Relaxed structures: W3Ge2Si4

Films of W3Ge2Si4 were cut with (001) or (110) faces. Each has the bulk's composition, and bare surfaces. Indices refer to the conventional cell of the ordered crystal (C2/m). On the tetragonal axes of the simpler crystal in which Si and Ge aren't told apart, (001) is of the type {110} and (110) is of the type {213}. The in-plane lattice was held at the bulk's, and all atoms relaxed.

The (001) surface of W3Ge2Si4 (C2/m), 13.7 Å film, relaxed in LDA (VASP):
18
Lattice="4.5628 0.0002 0 -2.2809 3.9518 0 0 0 24.4025" pbc="T T F"
Ge 3.489 0.62 6.298
W 1.163 1.963 6.645
Si -1.154 3.301 6.557
Si 0.028 2.618 8.743
W 4.548 0.009 8.81
Si 2.276 1.321 8.767
Ge -1.135 3.29 11.028
Si 3.437 0.65 11.065
W 1.157 1.967 11.057
W 4.547 0.009 13.345
Si 2.267 1.326 13.337
Ge -0.005 2.638 13.374
Si 3.428 0.655 15.635
W 1.156 1.967 15.593
Si -1.168 3.309 15.66
W 4.541 0.013 17.757
Si 0.014 2.627 17.845
Ge 2.215 1.356 18.105

The (110) surface of W3Ge2Si4 (C2/m), 7.6 Å film, relaxed in LDA (VASP):
18
Lattice="4.5628 -0.0002 0 -1.1413 7.1269 0 0 0 19.3241" pbc="T T F"
Ge 1.132 4.482 6.376
W 0.028 2.145 6.678
Si 2.356 6.999 6.708
Si 3.436 4.238 7.577
Si 2.28 1.854 7.665
W 0.049 6.579 7.804
W 1.159 3.882 9.007
Ge 0.001 1.436 9.11
Si 2.286 6.17 9.061
Ge 3.421 3.499 10.214
W 2.263 1.053 10.317
Si -0.005 5.891 10.263
W 2.232 5.483 11.52
Si -0.013 0.697 11.747
Si 1.142 3.081 11.659
W 3.394 2.79 12.646
Si -0.075 5.063 12.616
Ge 2.291 0.453 12.948
